Crystal record: W3Hf5Si6Ge2 (Pmm2)

This crystal was modelled from W3Ti5Si6Ge2 (Pmm2; itself made from TiSi by substitution) by replacing Ti by Hf.

How was it computed?
Structure relaxed by PBEsol in the program GPAW. Also run on that structure: r2SCAN+rVV10 (VASP).

Computing times, on virtual CPUs of a shared server
Method | k-points | One run
PBEsol (GPAW) | 10×4×3 | 2.6 min on 8 CPUs
r2SCAN+rVV10 (VASP) | 10×4×3 | not given
One run is the wall time to compute the 16-atom cell from scratch, at fixed geometry with those k-points, plus any analysis of its bands, orbitals and charges, which differs between methods.

A machine-learned potential finds that this structure, once disturbed, distorts and gains at least 13 meV per atom. The density of states is a broadened average over interpolated bands, and can be 20% or more from the value at the Fermi level itself.

What does the calculation predict?
Method | Formation energy (eV/atom) | Volume per atom (Å³) | Density of states within 0.4 eV of E_F (states/eV per atom)
PBEsol | −0.289 | 16.57 | 0.45
r2SCAN+rVV10 | n/a | n/a | 0.39

It has no band gap in PBEsol, and the states at the Fermi level are mainly Hf d and W d. The machine-learned potential PET-MAD-S 1.6 has no result, as it relaxes the crystal to another structure.

Where are the atoms?
data_W3Hf5Si6Ge2
_symmetry_space_group_name_H-M 'Pmm2'
_symmetry_Int_Tables_number 25
_cell_length_a 3.213
_cell_length_b 8.109
_cell_length_c 10.175
_cell_angle_alpha 90
_cell_angle_beta 90
_cell_angle_gamma 90
loop_
_atom_site_label
_atom_site_fract_x
_atom_site_fract_y
_atom_site_fract_z
Si1 0 0.2602 0.308
Si2 0 0.2555 0.8158
Si3 0.5 0.233 0.5552
Hf1 0.5 0 0.2483
Hf2 0 0 0.994
Hf3 0 0.5 0.4897
Hf4 0.5 0.5 0.7388
Hf5 0.5 0 0.7376
Ge1 0.5 0.2646 0.0625
W1 0 0.5 0.991
W2 0.5 0.5 0.2409
W3 0 0 0.4828